Relaxed structures: Ga3Al3PAs5

One point defect at a time was put into Ga3Al3PAs5: Al vacancy (site 3 of 3); Ga vacancy (next to 3 As and 1 P); Al interstitial. The perfect cell has 24 atoms. Its lattice was held, and the atoms relaxed.

A neutral Al vacancy (site 3 of 3) in Ga3Al3PAs5 (Pm), 24-atom cell, relaxed in r2SCAN (VASP):
23
Lattice="6.8988 -3.9886 -0.0028 -6.8988 -3.9886 0.0028 0.004 3.9886 -9.7598" pbc="T T T"
As 0 -3.998 -7.298
As -3.463 -1.994 -7.325
As 3.464 -1.994 -7.32
As 0 0.009 -7.298
Al 2.302 -3.971 -6.455
Al 2.302 -0.018 -6.455
Ga -1.152 -1.994 -6.445
Ga 5.751 -1.994 -6.431
P -1.236 -1.994 -4.101
P 5.745 -1.994 -4.055
As 2.261 -3.931 -4.01
As 2.261 -0.057 -4.01
Al 1.104 -5.983 -3.256
Ga -2.275 -3.993 -3.297
Ga -2.275 0.004 -3.297
As 1.188 -1.994 -0.931
As 1.149 -5.983 -0.8
As -2.258 -3.987 -0.838
As 4.641 -3.99 -0.841
Ga 3.456 -1.994 -0.052
Al 0.044 -3.951 -0.016
Ga -3.425 -1.994 -0.025
Al 0.044 -0.038 -0.016

A neutral Al vacancy (site 3 of 3) in Ga3Al3PAs5 (Pm), 24-atom cell, relaxed in PBEsol (VASP):
23
Lattice="6.8969 -3.9877 0.0023 -6.8969 -3.9877 -0.0023 -0.0032 3.9877 -9.7569" pbc="T T T"
As -0.001 -3.999 -7.303
As -3.479 -1.994 -7.298
As 3.467 -1.994 -7.315
As -0.001 0.011 -7.303
Al 2.293 -3.956 -6.414
Ga -1.156 -1.994 -6.438
Ga 5.751 -1.994 -6.413
Al 2.293 -0.031 -6.414
P -1.198 -1.994 -4.081
P 5.739 -1.994 -4.042
As 2.208 -3.83 -3.949
As 2.208 -0.158 -3.949
Al 1.122 -5.982 -3.28
Ga -2.292 -3.985 -3.314
Ga -2.292 -0.003 -3.314
As 1.209 -1.994 -1.071
As 1.158 -5.982 -0.808
As -2.255 -3.993 -0.844
As 4.642 -3.982 -0.842
Al 0.062 -3.927 -0.037
Ga -3.415 -1.994 -0.032
Ga 3.435 -1.994 -0.037
Al 0.062 -0.06 -0.037

A neutral Ga vacancy (next to 3 As and 1 P) in Ga3Al3PAs5 (Pm), 24-atom cell, spin-polarized, relaxed in r2SCAN (VASP):
23
Lattice="6.8988 -3.9886 -0.0028 -6.8988 -3.9886 0.0028 0.004 3.9886 -9.7598" pbc="T T T"
Al 0.005 -3.996 -9.703
Al 0.005 0.007 -9.703
As -0.057 -4.064 -7.261
As -3.433 -1.994 -7.335
As 3.483 -1.994 -7.341
As -0.057 0.075 -7.261
Ga -1.136 -1.994 -6.464
Al -4.605 -0.006 -6.531
Al 2.294 0.006 -6.534
As 2.311 -3.983 -4.086
P -1.143 -1.994 -4.08
As 2.311 -0.006 -4.086
P 5.764 -1.994 -3.956
Ga -2.251 -3.98 -3.314
Al -5.761 -1.994 -3.289
Al 1.112 -1.994 -3.283
Ga -2.251 -0.008 -3.314
As 1.128 -5.983 -0.823
As -2.281 -3.986 -0.846
As 4.618 -3.991 -0.849
As 1.135 -1.994 -0.824
Ga -3.45 -1.994 -0.006
Ga 3.457 -1.994 -0.037

A neutral Ga vacancy (next to 3 As and 1 P) in Ga3Al3PAs5 (Pm), 24-atom cell, spin-polarized, relaxed in PBEsol (VASP) (doubtful):
23
Lattice="6.8969 -3.9877 0.0023 -6.8969 -3.9877 -0.0023 -0.0032 3.9877 -9.7569" pbc="T T T"
Al -0.006 -4.002 -9.66
Al -0.006 0.014 -9.66
As -3.444 -1.994 -7.327
As 3.57 -1.994 -7.313
As -0.127 -4.135 -7.199
As -0.127 0.147 -7.199
Al 2.27 -3.972 -6.536
Ga -1.136 -1.994 -6.459
Al 2.27 -0.015 -6.536
As 2.318 -3.988 -4.073
P -1.155 -1.994 -4.073
P 5.768 -1.994 -4.136
As 2.318 0.001 -4.073
Al 1.091 -5.982 -3.294
Ga -2.22 -4.023 -3.348
Al 1.106 -1.994 -3.286
Ga -2.22 0.035 -3.348
As -2.272 -3.992 -0.86
As 4.625 -3.984 -0.858
As 1.127 -5.982 -0.792
As 1.137 -1.994 -0.813
Ga -3.431 -1.994 -0.014
Ga 3.461 -1.994 -0.03

A neutral Al interstitial in Ga3Al3PAs5 (Pm), 24-atom cell, relaxed in r2SCAN (VASP):
25
Lattice="6.8988 -3.9886 -0.0028 -6.8988 -3.9886 0.0028 0.004 3.9886 -9.7598" pbc="T T T"
Al -0.012 -3.985 -9.63
Ga -3.472 -1.994 -9.637
Al 3.452 -1.994 -9.6
Al -0.012 -0.004 -9.63
As -0.016 -3.965 -7.197
As -3.474 -1.994 -7.182
As 3.455 -1.994 -7.177
As -0.016 -0.024 -7.197
Al 2.28 -3.984 -6.403
Ga 5.775 -1.994 -6.438
Al 2.28 -0.004 -6.403
Ga -1.182 -1.994 -6.332
P 5.859 -1.994 -4.082
As 2.265 -3.93 -3.976
P -1.151 -1.994 -3.955
As 2.265 -0.058 -3.976
Ga -2.187 -4.151 -3.275
Ga 4.712 -3.826 -3.278
Al 1.106 -5.983 -3.172
Al 1.054 -1.994 -3.13
Ga -3.319 -1.994 -2.416
As 1.109 -5.983 -0.685
As -2.287 -4.03 -0.725
As 4.612 -3.947 -0.728
As 1.111 -1.994 -0.689

A neutral Al interstitial in Ga3Al3PAs5 (Pm), 24-atom cell, relaxed in PBEsol (VASP):
25
Lattice="6.8969 -3.9877 0.0023 -6.8969 -3.9877 -0.0023 -0.0032 3.9877 -9.7569" pbc="T T T"
Ga -3.469 -1.994 -9.652
Al -0.013 -3.985 -9.629
Al 3.457 -1.994 -9.562
Al -0.013 -0.003 -9.629
As -0.025 -3.96 -7.191
As -3.466 -1.994 -7.201
As -0.025 -0.028 -7.191
As 3.447 -1.994 -7.143
Al 2.273 -3.996 -6.397
Ga 5.772 -1.994 -6.441
Al 2.273 0.009 -6.397
Ga -1.187 -1.994 -6.324
P 5.835 -1.994 -4.094
As 2.271 -3.941 -3.963
P -1.168 -1.994 -3.955
As 2.271 -0.047 -3.963
Ga -2.18 -4.138 -3.282
Ga 4.717 -3.837 -3.28
Al 1.07 -5.982 -3.18
Al 1.046 -1.994 -3.134
Ga -3.355 -1.994 -2.395
As 1.124 -5.982 -0.687
As -2.282 -4.023 -0.739
As 4.614 -3.952 -0.737
As 1.12 -1.994 -0.689
